Relaxed structures: FeCoPd2P2

In FeCoPd2P2, a fraction x of the Co atoms was replaced by Ni. Every composition used one cell of 12 atoms with 2 of these sites, and the atoms and the lattice relaxed.

FeCoPd2P2 (P-4m2), relaxed in optB88-vdW (VASP):
{"group": "P-4m2", "cell": {"a": 3.641, "c": 5.824}, "sites": [["Co", "1b", 0.5, 0.5, 0], ["Fe", "1a", 0, 0, 0], ["P", "2g", 0, 0.5, 0.2148], ["Pd", "2g", 0, 0.5, 0.6141]]}

FeCoPd2P2 (P-4m2), relaxed in r2SCAN-L (VASP):
{"group": "P-4m2", "cell": {"a": 3.63, "c": 5.81}, "sites": [["Co", "1b", 0.5, 0.5, 0], ["Fe", "1a", 0, 0, 0], ["P", "2g", 0, 0.5, 0.2134], ["Pd", "2g", 0, 0.5, 0.6136]]}

Fe2CoNiPd4P4 (I-42m), relaxed in PBEsol (our DFT code):
{"group": "I-42m", "cell": {"a": 5.041, "c": 11.577}, "sites": [["Co", "2b", 0, 0, 0.5], ["Fe", "4c", 0, 0.5, 0], ["Ni", "2a", 0, 0, 0], ["P", "8i", 0.2445, 0.2445, 0.6107], ["Pd", "8i", 0.2484, 0.2484, 0.8095]]}

Fe2CoNiPd4P4 (I-42m), relaxed in optB88-vdW (VASP):
{"group": "I-42m", "cell": {"a": 5.135, "c": 11.737}, "sites": [["Co", "2b", 0, 0, 0.5], ["Fe", "4c", 0, 0.5, 0], ["Ni", "2a", 0, 0, 0], ["P", "8i", 0.2444, 0.2444, 0.6094], ["Pd", "8i", 0.2491, 0.2491, 0.8081]]}

Fe2CoNiPd4P4 (I-42m), relaxed in r2SCAN-L (VASP):
{"group": "I-42m", "cell": {"a": 5.121, "c": 11.704}, "sites": [["Co", "2b", 0, 0, 0.5], ["Fe", "4c", 0, 0.5, 0], ["Ni", "2a", 0, 0, 0], ["P", "8i", 0.2446, 0.2446, 0.6086], ["Pd", "8i", 0.25, 0.25, 0.3078]]}

Fe2CoNiPd4P4 (I-42m), relaxed in HSE06 (our DFT code):
{"group": "I-42m", "cell": {"a": 5.058, "c": 11.521}, "sites": [["Co", "2b", 0, 0, 0.5], ["Fe", "4c", 0, 0.5, 0], ["Ni", "2a", 0, 0, 0], ["P", "8i", 0.2435, 0.2435, 0.6082], ["Pd", "8i", 0.2482, 0.2482, 0.8076]]}

FeNiPd2P2 (P-4m2), relaxed in r2SCAN (our DFT code):
{"group": "P-4m2", "cell": {"a": 3.587, "c": 5.853}, "sites": [["Fe", "1a", 0, 0, 0], ["Ni", "1b", 0.5, 0.5, 0], ["P", "2g", 0, 0.5, 0.2225], ["Pd", "2g", 0, 0.5, 0.6185]]}

FeNiPd2P2 (P-4m2), relaxed in PBEsol (our DFT code):
{"group": "P-4m2", "cell": {"a": 3.554, "c": 5.835}, "sites": [["Fe", "1a", 0, 0, 0], ["Ni", "1b", 0.5, 0.5, 0], ["P", "2g", 0, 0.5, 0.226], ["Pd", "2g", 0, 0.5, 0.6219]]}

FeNiPd2P2 (P-4m2), relaxed in HSE06 (our DFT code):
{"group": "P-4m2", "cell": {"a": 3.563, "c": 5.821}, "sites": [["Fe", "1a", 0, 0, 0], ["Ni", "1b", 0.5, 0.5, 0], ["P", "2g", 0, 0.5, 0.2218], ["Pd", "2g", 0, 0.5, 0.6176]]}
